Relaxed structures: C14H4S12

Biaxial strain was applied to C14H4S12 in the (010) plane. Positive strain is tensile. The atoms and the rest of the lattice relaxed, so that the only stress is the imposed one.

C14H4S12 (P-1), relaxed in r2SCAN+D3(BJ):
{"group": "P-1", "cell": {"a": 6.168, "b": 6.378, "c": 12.16, "alpha": 97.58, "beta": 103.61, "gamma": 97.52}, "sites": [["C", "2i", 0.0012, 0.0951, 0.9817], ["C", "2i", 0.2275, 0.4928, 0.4716], ["C", "2i", 0.232, 0.3052, 0.5075], ["C", "2i", 0.2614, 0.9014, 0.8836], ["C", "2i", 0.3186, 0.3267, 0.2766], ["C", "2i", 0.3235, 0.1363, 0.3128], ["C", "2i", 0.3991, 0.8476, 0.8168], ["H", "2i", 0.2596, 0.6429, 0.5308], ["H", "2i", 0.2692, 0.294, 0.5979], ["S", "2i", 0.1597, 0.7274, 0.9684], ["S", "2i", 0.1651, 0.1503, 0.8874], ["S", "2i", 0.1704, 0.519, 0.3259], ["S", "2i", 0.1842, 0.0589, 0.4143], ["S", "2i", 0.485, 0.0185, 0.7273], ["S", "2i", 0.4943, 0.5998, 0.8055]]}

C14H4S12 (P-1), relaxed in rVV10:
{"group": "P-1", "cell": {"a": 6.186, "b": 6.341, "c": 12.163, "alpha": 79.15, "beta": 77.31, "gamma": 82.18}, "sites": [["C", "2i", 0.019, 0.9035, 0.9818], ["C", "2i", 0.0361, 0.8606, 0.3084], ["C", "2i", 0.0686, 0.6676, 0.2719], ["C", "2i", 0.2363, 0.4905, 0.5452], ["C", "2i", 0.2703, 0.2999, 0.5091], ["C", "2i", 0.368, 0.1002, 0.8839], ["C", "2i", 0.4395, 0.8407, 0.1867], ["H", "2i", 0.2734, 0.6402, 0.4871], ["H", "2i", 0.3358, 0.2867, 0.4195], ["S", "2i", 0.1275, 0.5247, 0.689], ["S", "2i", 0.1905, 0.2737, 0.9729], ["S", "2i", 0.2077, 0.0516, 0.5987], ["S", "2i", 0.2695, 0.0106, 0.279], ["S", "2i", 0.2742, 0.8432, 0.8916], ["S", "2i", 0.3392, 0.5861, 0.1995]]}

C14H4S12 (P-1), relaxed in r2SCAN+D3(BJ)-ATM:
{"group": "P-1", "cell": {"a": 6.196, "b": 6.418, "c": 12.183, "alpha": 97.73, "beta": 103.31, "gamma": 97.47}, "sites": [["C", "2i", 0.0012, 0.0945, 0.9818], ["C", "2i", 0.2279, 0.4916, 0.4716], ["C", "2i", 0.2322, 0.3053, 0.5074], ["C", "2i", 0.2608, 0.9015, 0.8835], ["C", "2i", 0.32, 0.3263, 0.2768], ["C", "2i", 0.3247, 0.1371, 0.3129], ["C", "2i", 0.3985, 0.8477, 0.8168], ["H", "2i", 0.2594, 0.6409, 0.5307], ["H", "2i", 0.2685, 0.2941, 0.5975], ["S", "2i", 0.1586, 0.7286, 0.9679], ["S", "2i", 0.1642, 0.1487, 0.8872], ["S", "2i", 0.1723, 0.5176, 0.3263], ["S", "2i", 0.1852, 0.0604, 0.4142], ["S", "2i", 0.484, 0.0168, 0.7271], ["S", "2i", 0.493, 0.601, 0.8052]]}

C14H4S12 (P-1), -1.2% biaxial strain in the (010) plane, relaxed in r2SCAN+D3(BJ):
{"group": "P-1", "cell": {"a": 6.072, "b": 6.423, "c": 12.002, "alpha": 79.8, "beta": 77.11, "gamma": 83.07}, "sites": [["C", "2i", 0.0197, 0.9048, 0.982], ["C", "2i", 0.0221, 0.8595, 0.3095], ["C", "2i", 0.0551, 0.6687, 0.2738], ["C", "2i", 0.2388, 0.4882, 0.5368], ["C", "2i", 0.273, 0.3002, 0.5014], ["C", "2i", 0.3727, 0.1, 0.884], ["C", "2i", 0.4282, 0.8434, 0.1847], ["H", "2i", 0.2696, 0.6341, 0.4769], ["H", "2i", 0.3326, 0.2857, 0.4109], ["S", "2i", 0.1405, 0.5232, 0.6819], ["S", "2i", 0.1901, 0.2718, 0.9701], ["S", "2i", 0.2208, 0.059, 0.594], ["S", "2i", 0.2547, 0.0125, 0.2747], ["S", "2i", 0.2767, 0.8489, 0.8902], ["S", "2i", 0.326, 0.594, 0.1976]]}

C14H4S12 (P-1), -1.2% biaxial strain in the (010) plane, relaxed in rVV10:
{"group": "P-1", "cell": {"a": 6.111, "b": 6.388, "c": 12.012, "alpha": 79.91, "beta": 77.35, "gamma": 82.52}, "sites": [["C", "2i", 0.0205, 0.904, 0.9815], ["C", "2i", 0.0244, 0.8589, 0.3092], ["C", "2i", 0.058, 0.6665, 0.2724], ["C", "2i", 0.2395, 0.4908, 0.5392], ["C", "2i", 0.2746, 0.3008, 0.5029], ["C", "2i", 0.3722, 0.1014, 0.8844], ["C", "2i", 0.4317, 0.8403, 0.1853], ["H", "2i", 0.2719, 0.6387, 0.48], ["H", "2i", 0.3364, 0.2861, 0.4121], ["S", "2i", 0.1377, 0.5268, 0.6853], ["S", "2i", 0.1891, 0.2744, 0.9731], ["S", "2i", 0.2199, 0.0556, 0.5946], ["S", "2i", 0.2581, 0.0111, 0.2775], ["S", "2i", 0.2794, 0.8457, 0.8903], ["S", "2i", 0.3308, 0.5875, 0.1973]]}

C14H4S12 (P-1), -1.2% biaxial strain in the (010) plane, relaxed in r2SCAN+D3(BJ)-ATM:
{"group": "P-1", "cell": {"a": 6.104, "b": 6.459, "c": 12.085, "alpha": 79.67, "beta": 76.43, "gamma": 83.13}, "sites": [["C", "2i", 0.0197, 0.9054, 0.982], ["C", "2i", 0.0206, 0.8594, 0.3098], ["C", "2i", 0.0535, 0.6698, 0.2742], ["C", "2i", 0.2391, 0.4875, 0.5354], ["C", "2i", 0.273, 0.3007, 0.5002], ["C", "2i", 0.3733, 0.0997, 0.8839], ["C", "2i", 0.4266, 0.8443, 0.1844], ["H", "2i", 0.269, 0.6329, 0.4756], ["H", "2i", 0.3315, 0.2863, 0.4098], ["S", "2i", 0.1422, 0.5212, 0.6804], ["S", "2i", 0.1899, 0.2707, 0.9694], ["S", "2i", 0.2221, 0.0607, 0.5931], ["S", "2i", 0.2526, 0.0123, 0.2741], ["S", "2i", 0.2765, 0.8506, 0.8896], ["S", "2i", 0.324, 0.5963, 0.1972]]}

C14H4S12 (P-1), +1.2% biaxial strain in the (010) plane, relaxed in r2SCAN+D3(BJ):
{"group": "P-1", "cell": {"a": 6.22, "b": 6.348, "c": 12.288, "alpha": 78.41, "beta": 77.13, "gamma": 82.31}, "sites": [["C", "2i", 0.017, 0.9042, 0.9825], ["C", "2i", 0.0478, 0.8618, 0.3079], ["C", "2i", 0.0791, 0.6705, 0.2724], ["C", "2i", 0.2307, 0.4865, 0.5499], ["C", "2i", 0.2632, 0.298, 0.5147], ["C", "2i", 0.363, 0.0982, 0.8828], ["C", "2i", 0.4462, 0.843, 0.188], ["H", "2i", 0.2722, 0.6353, 0.4923], ["H", "2i", 0.3315, 0.2867, 0.4266], ["S", "2i", 0.1162, 0.5189, 0.6904], ["S", "2i", 0.1916, 0.2699, 0.9699], ["S", "2i", 0.1942, 0.0516, 0.6025], ["S", "2i", 0.2663, 0.845, 0.8923], ["S", "2i", 0.2796, 0.0093, 0.2787], ["S", "2i", 0.3465, 0.5906, 0.2024]]}

C14H4S12 (P-1), +1.2% biaxial strain in the (010) plane, relaxed in rVV10:
{"group": "P-1", "cell": {"a": 6.259, "b": 6.302, "c": 12.298, "alpha": 78.49, "beta": 77.37, "gamma": 82.12}, "sites": [["C", "2i", 0.0171, 0.9035, 0.9819], ["C", "2i", 0.049, 0.8595, 0.308], ["C", "2i", 0.0796, 0.6669, 0.2712], ["C", "2i", 0.2326, 0.4925, 0.5517], ["C", "2i", 0.2642, 0.3024, 0.5151], ["C", "2i", 0.3639, 0.0996, 0.8836], ["C", "2i", 0.4478, 0.8395, 0.1882], ["H", "2i", 0.275, 0.644, 0.495], ["H", "2i", 0.3327, 0.2918, 0.4265], ["S", "2i", 0.1174, 0.5239, 0.6934], ["S", "2i", 0.1932, 0.272, 0.9735], ["S", "2i", 0.1933, 0.0513, 0.6018], ["S", "2i", 0.2685, 0.8415, 0.8927], ["S", "2i", 0.2823, 0.0067, 0.2815], ["S", "2i", 0.3475, 0.5834, 0.2014]]}

C14H4S12 (P-1), +1.2% biaxial strain in the (010) plane, relaxed in r2SCAN+D3(BJ)-ATM:
{"group": "P-1", "cell": {"a": 6.251, "b": 6.383, "c": 12.373, "alpha": 78.31, "beta": 76.46, "gamma": 82.35}, "sites": [["C", "2i", 0.0171, 0.9048, 0.9825], ["C", "2i", 0.0463, 0.8622, 0.3079], ["C", "2i", 0.0777, 0.672, 0.2725], ["C", "2i", 0.2306, 0.4856, 0.5486], ["C", "2i", 0.263, 0.2981, 0.5135], ["C", "2i", 0.3634, 0.0979, 0.8826], ["C", "2i", 0.4447, 0.8439, 0.1877], ["H", "2i", 0.2708, 0.6342, 0.4909], ["H", "2i", 0.3303, 0.2871, 0.4255], ["S", "2i", 0.1178, 0.5165, 0.6891], ["S", "2i", 0.191, 0.2691, 0.9691], ["S", "2i", 0.1955, 0.0527, 0.6018], ["S", "2i", 0.2658, 0.8468, 0.8914], ["S", "2i", 0.2775, 0.0093, 0.2781], ["S", "2i", 0.3447, 0.5929, 0.202]]}

C14H4S12 (P-1), +2.4% biaxial strain in the (010) plane, relaxed in r2SCAN+D3(BJ):
{"group": "P-1", "cell": {"a": 6.291, "b": 6.321, "c": 12.426, "alpha": 77.86, "beta": 77.18, "gamma": 82.42}, "sites": [["C", "2i", 0.0151, 0.9044, 0.9825], ["C", "2i", 0.0593, 0.8597, 0.3072], ["C", "2i", 0.0886, 0.6691, 0.2714], ["C", "2i", 0.2259, 0.4893, 0.5556], ["C", "2i", 0.2559, 0.3015, 0.52], ["C", "2i", 0.359, 0.0982, 0.8825], ["C", "2i", 0.4532, 0.8417, 0.1886], ["H", "2i", 0.2708, 0.6396, 0.4993], ["H", "2i", 0.3254, 0.2925, 0.4328], ["S", "2i", 0.1073, 0.519, 0.6941], ["S", "2i", 0.1806, 0.0529, 0.6053], ["S", "2i", 0.1939, 0.2686, 0.9703], ["S", "2i", 0.2599, 0.845, 0.8925], ["S", "2i", 0.2908, 0.0056, 0.2798], ["S", "2i", 0.3529, 0.5884, 0.2028]]}

C14H4S12 (P-1), +2.4% biaxial strain in the (010) plane, relaxed in rVV10:
{"group": "P-1", "cell": {"a": 6.276, "b": 6.331, "c": 12.435, "alpha": 77.42, "beta": 77.88, "gamma": 82.19}, "sites": [["C", "2i", 0.0965, 0.9846, 0.0179], ["C", "2i", 0.0993, 0.3599, 0.8831], ["C", "2i", 0.142, 0.94, 0.6927], ["C", "2i", 0.1613, 0.5451, 0.8109], ["C", "2i", 0.3046, 0.2583, 0.5207], ["C", "2i", 0.3345, 0.9107, 0.7293], ["C", "2i", 0.4944, 0.2284, 0.5571], ["H", "2i", 0.2953, 0.3294, 0.4333], ["H", "2i", 0.3531, 0.7252, 0.4986], ["S", "2i", 0.0045, 0.2924, 0.2819], ["S", "2i", 0.0517, 0.181, 0.6054], ["S", "2i", 0.1593, 0.7373, 0.1064], ["S", "2i", 0.2706, 0.1953, 0.9734], ["S", "2i", 0.4187, 0.6453, 0.7971], ["S", "2i", 0.4759, 0.8922, 0.3034]]}

C14H4S12 (P-1), +2.4% biaxial strain in the (010) plane, relaxed in r2SCAN+D3(BJ)-ATM:
{"group": "P-1", "cell": {"a": 6.323, "b": 6.352, "c": 12.511, "alpha": 77.67, "beta": 76.5, "gamma": 82.34}, "sites": [["C", "2i", 0.0151, 0.9052, 0.9824], ["C", "2i", 0.0582, 0.8604, 0.3073], ["C", "2i", 0.0875, 0.6711, 0.2715], ["C", "2i", 0.2259, 0.4881, 0.5546], ["C", "2i", 0.2559, 0.3014, 0.5191], ["C", "2i", 0.3593, 0.0977, 0.8823], ["C", "2i", 0.4521, 0.8427, 0.1885], ["H", "2i", 0.2696, 0.6383, 0.4981], ["H", "2i", 0.3246, 0.2929, 0.4319], ["S", "2i", 0.1084, 0.5161, 0.6932], ["S", "2i", 0.1816, 0.0536, 0.6047], ["S", "2i", 0.1935, 0.2674, 0.9698], ["S", "2i", 0.2595, 0.8468, 0.8916], ["S", "2i", 0.2893, 0.0053, 0.2797], ["S", "2i", 0.3516, 0.5909, 0.2026]]}

C14H4S12 (P-1), +2.4% biaxial strain in the (010) plane, other dimensions held, relaxed in r2SCAN+D3(BJ):
{"group": "P-1", "cell": {"a": 6.294, "b": 6.39, "c": 12.44, "alpha": 78.9, "beta": 77.11, "gamma": 82.31}, "sites": [["C", "2i", 0.0167, 0.905, 0.9823], ["C", "2i", 0.0612, 0.8609, 0.3066], ["C", "2i", 0.093, 0.6709, 0.2708], ["C", "2i", 0.224, 0.4807, 0.5581], ["C", "2i", 0.256, 0.2935, 0.5224], ["C", "2i", 0.3572, 0.0985, 0.8823], ["C", "2i", 0.456, 0.8419, 0.1888], ["H", "2i", 0.2697, 0.6273, 0.5022], ["H", "2i", 0.3279, 0.2816, 0.4358], ["S", "2i", 0.1015, 0.5153, 0.6957], ["S", "2i", 0.1805, 0.0502, 0.607], ["S", "2i", 0.1893, 0.2679, 0.9705], ["S", "2i", 0.2622, 0.8466, 0.8918], ["S", "2i", 0.291, 0.006, 0.2797], ["S", "2i", 0.3587, 0.5905, 0.2029]]}

C14H4S12 (P-1), +2.4% biaxial strain in the (010) plane, other dimensions held, relaxed in rVV10:
{"group": "P-1", "cell": {"a": 6.335, "b": 6.349, "c": 12.449, "alpha": 78.91, "beta": 77.35, "gamma": 82.02}, "sites": [["C", "2i", 0.0168, 0.9039, 0.9822], ["C", "2i", 0.06, 0.8638, 0.3067], ["C", "2i", 0.0913, 0.6715, 0.2708], ["C", "2i", 0.2266, 0.4802, 0.5576], ["C", "2i", 0.2586, 0.2904, 0.5218], ["C", "2i", 0.3593, 0.0974, 0.8834], ["C", "2i", 0.4551, 0.843, 0.1881], ["H", "2i", 0.2726, 0.6287, 0.5017], ["H", "2i", 0.3312, 0.2769, 0.4351], ["S", "2i", 0.1041, 0.5164, 0.6962], ["S", "2i", 0.1822, 0.0436, 0.6066], ["S", "2i", 0.1909, 0.2698, 0.9726], ["S", "2i", 0.2644, 0.8414, 0.8929], ["S", "2i", 0.2903, 0.0105, 0.2801], ["S", "2i", 0.3572, 0.5878, 0.2024]]}

C14H4S12 (P-1), +2.4% biaxial strain in the (010) plane, other dimensions held, relaxed in r2SCAN+D3(BJ)-ATM:
{"group": "P-1", "cell": {"a": 6.327, "b": 6.428, "c": 12.525, "alpha": 78.75, "beta": 76.43, "gamma": 82.41}, "sites": [["C", "2i", 0.0166, 0.9057, 0.9823], ["C", "2i", 0.0601, 0.8605, 0.3068], ["C", "2i", 0.0918, 0.6718, 0.2712], ["C", "2i", 0.2239, 0.4807, 0.5567], ["C", "2i", 0.2559, 0.2948, 0.5212], ["C", "2i", 0.3574, 0.0986, 0.8818], ["C", "2i", 0.4549, 0.8423, 0.1889], ["H", "2i", 0.2685, 0.6272, 0.5006], ["H", "2i", 0.3272, 0.2832, 0.4346], ["S", "2i", 0.1028, 0.5136, 0.6944], ["S", "2i", 0.1816, 0.0524, 0.6063], ["S", "2i", 0.1889, 0.2671, 0.9695], ["S", "2i", 0.2613, 0.8488, 0.8909], ["S", "2i", 0.2895, 0.005, 0.2797], ["S", "2i", 0.3573, 0.5924, 0.203]]}
